Relaxed structures: AgZn2GaSe4

In AgZn2GaSe4, one Se atom in 16 (next to 1 Ga and 3 Zn) was replaced by P, S or Br. All runs used one cell of 32 atoms, in which the atoms and the lattice relaxed.

AgZn2GaSe4 (Pm), relaxed in HISS:
{"group": "Pm", "cell": {"a": 6.739, "b": 3.993, "c": 7.103, "beta": 90.23}, "sites": [["Ag", "1a", 0.0146, 0, 0], ["Ga", "1b", 0.5185, 0.5, 0.8182], ["Se", "1a", 0.4008, 0, 0.9931], ["Se", "1a", 0.8735, 0, 0.3377], ["Se", "1b", 0.3664, 0.5, 0.502], ["Se", "1b", 0.8636, 0.5, 0.8141], ["Zn", "1a", 0.5173, 0, 0.3406], ["Zn", "1b", 0.9806, 0.5, 0.4981]]}

P substituting for Se (next to 1 Ga and 3 Zn) in AgZn2GaSe4 (Pm), 1 in 16, relaxed in r2SCAN:
32
Lattice="-6.7399 0 7.0698 6.729 0 7.097 6.7344 7.9423 0.0136" pbc="T T T"
Se 5.804 5.957 1.322
Se 2.469 1.983 3.547
Zn -0.09 1.987 3.573
P 2.456 5.957 3.564
Zn 6.631 5.957 3.574
Zn 3.443 4.103 4.569
Zn 3.443 7.81 4.569
Se -0.866 0.004 4.691
Zn 3.488 0.006 4.688
Se -0.845 3.992 4.671
Se 5.869 3.967 4.705
Ag 0.068 3.977 7.087
Se 2.682 3.979 7.105
Ag 6.808 3.998 7.112
Se 9.418 3.975 7.134
Ag 0.068 7.936 7.087
Se 2.682 7.935 7.105
Ag 6.808 7.915 7.112
Se 9.418 7.938 7.134
Ga -3.286 1.976 8.355
Se -0.913 1.981 8.391
Ga 3.449 1.995 8.368
Se 5.822 1.99 8.404
Ga 3.455 5.957 8.383
Se 5.817 5.957 8.453
Ga 10.142 5.957 8.542
Se 2.463 1.988 10.63
Se 2.453 5.957 10.644
Zn -0.096 1.984 10.656
Zn 6.839 5.957 10.664
Zn 3.482 3.965 11.772
Se 5.884 7.922 11.768

P substituting for Se (next to 1 Ga and 3 Zn) in AgZn2GaSe4 (Pm), 1 in 16, relaxed in PBEsol:
32
Lattice="-6.6911 0 7.0169 6.6709 0 7.0349 6.681 7.9044 0.009" pbc="T T T"
Se 5.779 5.928 1.29
Zn -0.086 1.978 3.545
Se 2.446 1.977 3.53
P 2.434 5.928 3.547
Zn 6.581 5.928 3.54
Zn 3.412 4.077 4.541
Zn 3.412 7.779 4.541
Se -0.835 3.974 4.643
Se -0.854 0.005 4.664
Zn 3.453 0.005 4.651
Se 5.827 3.948 4.673
Ag 0.058 3.955 7.032
Se 2.631 3.957 7.028
Ag 0.058 7.901 7.032
Se 2.631 7.9 7.028
Ag 6.745 3.978 7.052
Se 9.316 3.962 7.06
Ag 6.745 7.879 7.052
Se 9.316 7.895 7.06
Ga -3.265 1.969 8.286
Se -0.888 1.97 8.309
Ga 3.416 1.983 8.295
Se 5.793 1.982 8.318
Ga 3.42 5.928 8.304
Se 5.787 5.928 8.366
Ga 10.058 5.928 8.464
Zn -0.096 1.974 10.571
Se 2.436 1.976 10.556
Se 2.423 5.928 10.563
Zn 6.774 5.928 10.575
Zn 3.442 3.947 11.677
Se 5.836 7.883 11.678

P substituting for Se (next to 1 Ga and 3 Zn) in AgZn2GaSe4 (Pm), 1 in 16, relaxed in HSE06:
32
Lattice="-6.7697 0 7.127 6.7556 0 7.1512 6.7626 7.964 0.0121" pbc="T T T"
Se 5.822 5.973 1.333
Zn -0.092 1.993 3.6
Se 2.489 1.986 3.558
P 2.474 5.973 3.576
Zn 6.66 5.973 3.597
Zn 3.467 4.111 4.597
Zn 3.467 7.835 4.597
Se -0.861 0.003 4.734
Zn 3.508 0.006 4.726
Se -0.842 4.002 4.716
Se 5.902 3.979 4.746
Ag 0.052 3.986 7.147
Ag 0.052 7.96 7.147
Se 2.691 3.992 7.172
Ag 6.82 4.006 7.169
Se 9.456 3.984 7.196
Ag 6.82 7.94 7.169
Se 2.691 7.954 7.172
Se 9.456 7.962 7.196
Ga -3.307 1.979 8.418
Ga 3.456 2.003 8.43
Ga 3.466 5.973 8.448
Se -0.927 1.986 8.462
Se 5.836 1.996 8.474
Se 5.835 5.973 8.519
Ga 10.179 5.973 8.6
Zn -0.1 1.989 10.739
Se 2.482 1.996 10.697
Se 2.473 5.973 10.714
Zn 6.862 5.973 10.745
Zn 3.501 3.976 11.865
Se 5.914 7.944 11.867

S substituting for Se (next to 1 Ga and 3 Zn) in AgZn2GaSe4 (Pm), 1 in 16, relaxed in r2SCAN:
32
Lattice="-6.7143 0 7.07 6.7285 0 7.1208 6.7214 7.9785 0.0254" pbc="T T T"
Se 5.793 5.984 1.352
S 2.473 5.984 3.535
Zn -0.133 1.989 3.567
Se 2.452 1.997 3.563
Zn 6.611 5.984 3.591
Zn 3.434 4.053 4.641
Zn 3.434 7.915 4.641
Se -0.816 4 4.703
Se 5.84 3.998 4.714
Se 5.84 7.969 4.714
Zn 10.223 7.975 4.727
Ag 0.109 3.995 7.115
Se 2.692 4.008 7.13
Ag 6.824 3.995 7.092
Ag 0.109 7.973 7.115
Se 2.692 7.959 7.13
Ag 6.824 7.973 7.092
Se 9.406 3.995 7.181
Se 9.406 7.973 7.181
Ga -3.233 1.986 8.369
Se -0.894 1.983 8.404
Ga 3.489 2.003 8.395
Se 5.827 2.006 8.43
Ga 3.515 5.984 8.407
Se 5.857 5.984 8.448
Ga 10.183 5.984 8.484
Zn -0.126 2 10.662
Se 2.459 1.992 10.658
Se 2.471 5.984 10.663
Zn 6.704 5.984 10.686
Zn 3.508 3.993 11.797
Se 5.913 7.967 11.824

S substituting for Se (next to 1 Ga and 3 Zn) in AgZn2GaSe4 (Pm), 1 in 16, relaxed in PBEsol:
32
Lattice="-6.6605 0 7.0241 6.6607 0 7.0613 6.6606 7.9473 0.0186" pbc="T T T"
Se 5.765 5.96 1.325
Zn -0.123 1.979 3.544
Se 2.428 1.989 3.545
S 2.449 5.96 3.517
Zn 6.56 5.96 3.564
Zn 3.395 4.04 4.608
Zn 3.395 7.881 4.608
Se -0.799 3.986 4.674
Se 5.794 3.983 4.684
Se 5.794 7.938 4.684
Zn 10.125 7.944 4.686
Ag 6.735 3.977 7.046
Ag 6.735 7.944 7.046
Ag 0.08 3.982 7.066
Se 2.633 3.993 7.059
Se 9.286 3.979 7.103
Ag 0.08 7.939 7.066
Se 2.633 7.928 7.059
Se 9.286 7.942 7.103
Ga -3.216 1.978 8.302
Se -0.869 1.98 8.329
Ga 3.444 1.995 8.321
Se 5.792 1.994 8.348
Ga 3.471 5.96 8.335
Se 5.822 5.96 8.367
Ga 10.078 5.96 8.403
Zn -0.123 1.995 10.587
Se 2.428 1.984 10.588
Se 2.439 5.96 10.592
Zn 6.655 5.96 10.603
Zn 3.465 3.977 11.71
Se 5.862 7.935 11.735

S substituting for Se (next to 1 Ga and 3 Zn) in AgZn2GaSe4 (Pm), 1 in 16, relaxed in HSE06:
32
Lattice="-6.7444 0 7.1071 6.7538 0 7.1535 6.7491 8.0202 0.0232" pbc="T T T"
Se 5.81 6.015 1.354
S 2.495 6.015 3.536
Zn -0.145 1.998 3.58
Se 2.471 2.008 3.567
Zn 6.627 6.015 3.603
Se -0.814 4.021 4.73
Se 5.871 4.019 4.741
Zn 3.457 4.072 4.659
Zn 3.457 7.958 4.659
Se 5.871 8.011 4.741
Zn 10.27 8.016 4.746
Ag 6.841 4.013 7.136
Ag 6.841 8.017 7.136
Ag 0.098 4.016 7.155
Se 2.702 4.028 7.176
Se 9.443 4.016 7.225
Ag 0.098 8.014 7.155
Se 2.702 8.003 7.176
Se 9.443 8.014 7.225
Ga -3.248 1.997 8.411
Se -0.91 1.996 8.443
Ga 3.501 2.013 8.434
Ga 3.525 6.015 8.446
Se 5.84 2.014 8.467
Se 5.867 6.015 8.483
Ga 10.225 6.015 8.521
Zn -0.141 2.012 10.71
Se 2.475 2.003 10.697
Se 2.487 6.015 10.703
Zn 6.712 6.015 10.73
Zn 3.526 4.014 11.853
Se 5.94 8.01 11.883

S substituting for Se (next to 1 Ga and 3 Zn) in AgZn2GaSe4 (Pm), 1 in 16, relaxed in HISS:
32
Lattice="-6.7036 0 7.0615 6.7212 0 7.1155 6.7124 7.9652 0.027" pbc="T T T"
Se 5.772 5.974 1.359
Se 2.462 1.994 3.545
S 2.485 5.974 3.516
Zn -0.13 1.984 3.56
Zn 6.606 5.974 3.587
Zn 3.436 4.044 4.639
Zn 3.436 7.903 4.639
Se -0.813 3.993 4.691
Se 5.836 3.992 4.707
Se 5.836 7.956 4.707
Zn 10.211 7.962 4.729
Ag 0.1 3.99 7.105
Se 2.7 4 7.14
Ag 6.807 3.985 7.091
Se 2.7 7.947 7.14
Ag 0.1 7.958 7.105
Ag 6.807 7.963 7.091
Se 9.404 3.988 7.193
Se 9.404 7.959 7.193
Ga -3.229 1.983 8.359
Se -0.906 1.983 8.402
Ga 3.483 1.999 8.386
Se 5.806 1.999 8.429
Ga 3.509 5.974 8.398
Se 5.835 5.974 8.444
Ga 10.17 5.974 8.477
Zn -0.121 1.998 10.648
Se 2.471 1.989 10.634
Se 2.483 5.974 10.639
Zn 6.693 5.974 10.672
Zn 3.507 3.986 11.791
Se 5.908 7.955 11.806

Br substituting for Se (next to 1 Ga and 3 Zn) in AgZn2GaSe4 (Pm), 1 in 16, relaxed in r2SCAN:
32
Lattice="-6.7301 0 7.149 6.7377 0 7.1938 6.7339 8.1432 0.0224" pbc="T T T"
Se 5.91 6.107 1.345
Zn -0.11 2.043 3.588
Se 2.475 2.061 3.586
Zn 6.625 6.107 3.629
Br 2.517 6.107 3.731
Se -0.805 0.006 4.731
Zn 3.434 0.029 4.733
Se -0.872 4.045 4.744
Se 5.929 4.066 4.754
Zn -3.185 0.179 4.877
Zn 3.549 3.892 4.899
Ag -6.664 0.007 7.137
Se -4.051 0.015 7.223
Ag 0.079 0.019 7.177
Se 2.689 0.057 7.176
Se 9.422 4.014 7.199
Ag 0.07 4.064 7.159
Se 2.683 4.057 7.245
Ag 6.813 4.052 7.199
Ga 10.3 6.107 8.265
Ga -3.23 2.043 8.438
Se -0.874 2.041 8.499
Ga 3.504 2.029 8.461
Se 5.86 2.03 8.522
Ga 3.488 6.107 8.455
Se 5.86 6.107 8.494
Zn -0.106 2.029 10.76
Se 2.479 2.01 10.758
Se 2.488 6.107 10.772
Zn 6.301 6.107 10.817
Se -0.868 0.027 11.916
Zn 3.437 4.042 11.905

Br substituting for Se (next to 1 Ga and 3 Zn) in AgZn2GaSe4 (Pm), 1 in 16, relaxed in PBEsol:
32
Lattice="-6.6646 0 7.0904 6.6658 0 7.1289 6.6652 8.115 0.0193" pbc="T T T"
Se 5.873 6.086 1.32
Zn -0.102 2.035 3.562
Se 2.447 2.043 3.569
Zn 6.573 6.086 3.602
Br 2.484 6.086 3.664
Se -0.789 0.004 4.699
Zn 3.403 0.02 4.7
Se -0.844 4.033 4.715
Se 5.877 4.054 4.718
Zn -3.162 0.174 4.83
Zn 3.503 3.883 4.849
Ag -6.622 0.007 7.093
Ag 0.055 0.017 7.118
Se 2.629 0.046 7.112
Ag 6.72 4.041 7.137
Se 9.294 4.011 7.131
Ag 0.043 4.05 7.112
Se -4.044 0.012 7.15
Se 2.621 4.046 7.17
Ga 10.187 6.086 8.193
Ga -3.207 2.033 8.362
Se -0.844 2.031 8.41
Ga 3.458 2.025 8.381
Se 5.821 2.027 8.43
Ga 3.447 6.086 8.374
Se 5.825 6.086 8.4
Zn -0.101 2.022 10.672
Se 2.448 2.015 10.679
Se 2.461 6.086 10.691
Zn 6.269 6.086 10.718
Se -0.844 0.024 11.825
Zn 3.403 4.038 11.81
